Tetragonal Pb2NbTiO6 from first principles

Pb2NbTiO6 was built from Pb2HfTiO6 (I4mm) by replacing Hf by Nb.

We optimised the atoms and lattice with plane-wave PBEsol in Quantum ESPRESSO, keeping the symmetry. For comparison we relaxed it with the machine-learned potential SevenNet-0.

Computing times, on virtual CPUs of a shared server
Method | k-points | One run
PBEsol (Quantum ESPRESSO) | 8×8×8 | 2.6 min on 8 CPUs
SevenNet-0 | n/a | under 1 s on 1 CPU
One run is the wall time to compute the 10-atom cell from scratch, at fixed geometry with those k-points, plus any analysis of its bands, orbitals and charges, which differs between methods.

The density of states is a broadened average over interpolated bands, and can be 20% or more from the value at the Fermi level itself.

The crystal is tetragonal (I4mm). Its primitive cell in POSCAR format:
Pb2NbTiO6
1.0
-2.8167 2.8167 3.9816
2.8167 -2.8167 3.9816
2.8167 2.8167 -3.9816
O Ti Nb Pb
6 1 1 2
Direct
0.5417 0.5417 0.5032
0.0385 0.0385 0.4968
0.5417 0.0385 0
0.0385 0.5417 0
0.5386 0.5386 0
0.0355 0.0355 0
0.7848 0.7848 0
0.2849 0.2849 0
0.02 0.52 0.5
0.52 0.02 0.5

Property | Method and value
Formation energy (eV/atom) | PBEsol gives −2.249, SevenNet-0 gives −2.152
Volume per atom (Å³) | PBEsol gives 12.64, SevenNet-0 gives 13.32
Density of states at E_F (states/eV per atom) | PBEsol gives 0.26

It has no band gap in PBEsol, and the states at the Fermi level are mainly Ti d and Nb d.

At 0 K, SevenNet-0 finds a vibration that is very soft or unstable. Local-orbital LDA in the program SIESTA relaxes the crystal into a higher symmetry, or very nearly so.